Relaxed structures: GeO2

Films of GeO2 with (0001) faces were cut to different thicknesses. Each has the bulk's composition, and bare surfaces. The in-plane lattice was held at the bulk's, and all atoms relaxed.

GeO2 (P3221), relaxed in PBE+D3(BJ) (CP2K):
{"group": "P3_221", "cell": {"a": 4.96, "c": 5.723}, "sites": [["Ge", "3a", 0, 0.4474, "1/3"], ["O", "6c", 0.0781, 0.6892, 0.5829]]}

The (0001) surface of GeO2 (P3221), 5.7 Å film, relaxed in PBE+D3(BJ) (CP2K):
9
Lattice="4.9592 0 0 -2.4796 4.2948 0 0 0 17.7949" pbc="T T F"
O 0.584 1.711 6.346
Ge -0.771 1.695 7.273
O 3.115 0.32 7.498
O -1.483 2.968 8.363
Ge 2.07 0 8.897
O 0.997 1.327 9.432
O 0.635 3.974 10.297
Ge 1.709 2.599 10.522
O 3.064 2.584 11.449

The (0001) surface of GeO2 (P3221), 7.6 Å film, relaxed in PBE+D3(BJ) (CP2K):
12
Lattice="4.9592 0 0 -2.4796 4.2948 0 0 0 19.692" pbc="T T F"
O 1.421 1.574 7.015
O 3.819 0.581 7.718
Ge -0.042 1.939 7.893
O -1.048 3.339 8.155
Ge 2.205 0.639 8.454
O 0.953 1.687 9.479
O 3.022 0.018 10.213
Ge 0.823 2.705 11.238
O 2.592 2.577 11.537
Ge 3.301 1.006 11.799
O 0.067 1.278 11.974
O 0.406 3.851 12.677

The (0001) surface of GeO2 (P3221), 9.5 Å film, relaxed in PBE+D3(BJ) (CP2K):
15
Lattice="4.9592 0 0 -2.4796 4.2948 0 0 0 21.5891" pbc="T T F"
O 0.657 2 7.225
O 3.052 0.558 7.29
O -1.87 3.433 7.545
Ge 1.377 3.443 7.934
Ge 1.433 0.622 7.992
O 1.089 3.512 9.69
O 1.439 0.716 9.768
Ge 1.236 2.14 10.795
O -0.1 1.604 11.821
O 2.497 2.699 11.899
Ge -0.178 1.553 13.597
Ge 2.293 2.914 13.655
O 3.908 0.097 14.044
O -1.043 2.922 14.299
O 1.403 1.569 14.364
